Relaxed structures: ZrCo2

In ZrCo2, one Co atom in 16 was replaced by Fe or W. All runs used one cell of 24 atoms, in which the atoms and the lattice relaxed.

Fe substituting for Co in ZrCo2 (Fd-3m), 1 in 16, spin-polarized, relaxed in r2SCAN (VASP) (doubtful: the cells may be in different spin or electronic states, so their differences needn't come from the stated change):
{"group": "R-3m", "cell": {"a": 9.866, "c": 11.98}, "sites": [["Co", "9e", 0, 0.5, 0], ["Co", "18g", 0, 0.2495, 0.5], ["Co", "18h", 0.0846, 0.1691, 0.1646], ["Fe", "3a", 0, 0, 0], ["Zr", "6c", 0, 0, 0.3742], ["Zr", "18h", 0.0026, 0.5013, 0.3749]]}

Fe substituting for Co in ZrCo2 (Fd-3m), 1 in 16, spin-polarized, relaxed in PBEsol (VASP):
{"group": "R-3m", "cell": {"a": 9.635, "c": 11.75}, "sites": [["Co", "9e", 0, 0.5, 0], ["Co", "18g", 0, 0.2498, 0.5], ["Co", "18h", 0.0836, 0.1673, 0.1651], ["Fe", "3a", 0, 0, 0], ["Zr", "6c", 0, 0, 0.3748], ["Zr", "18h", 0.0019, 0.5009, 0.3748]]}

W substituting for Co in ZrCo2 (Fd-3m), 1 in 16, relaxed in r2SCAN (VASP):
{"group": "R-3m", "cell": {"a": 9.811, "c": 11.827}, "sites": [["Co", "9e", 0, 0.5, 0], ["Co", "18g", 0, 0.2487, 0.5], ["Co", "18h", 0.0865, 0.1729, 0.1644], ["W", "3a", 0, 0, 0], ["Zr", "6c", 0, 0, 0.3759], ["Zr", "18h", 0.011, 0.5055, 0.3745]]}

W substituting for Co in ZrCo2 (Fd-3m), 1 in 16, relaxed in PBEsol (VASP):
{"group": "R-3m", "cell": {"a": 9.738, "c": 11.785}, "sites": [["Co", "9e", 0, 0.5, 0], ["Co", "18g", 0, 0.2487, 0.5], ["Co", "18h", 0.0861, 0.1721, 0.1657], ["W", "3a", 0, 0, 0], ["Zr", "6c", 0, 0, 0.3759], ["Zr", "18h", 0.0101, 0.5051, 0.3747]]}
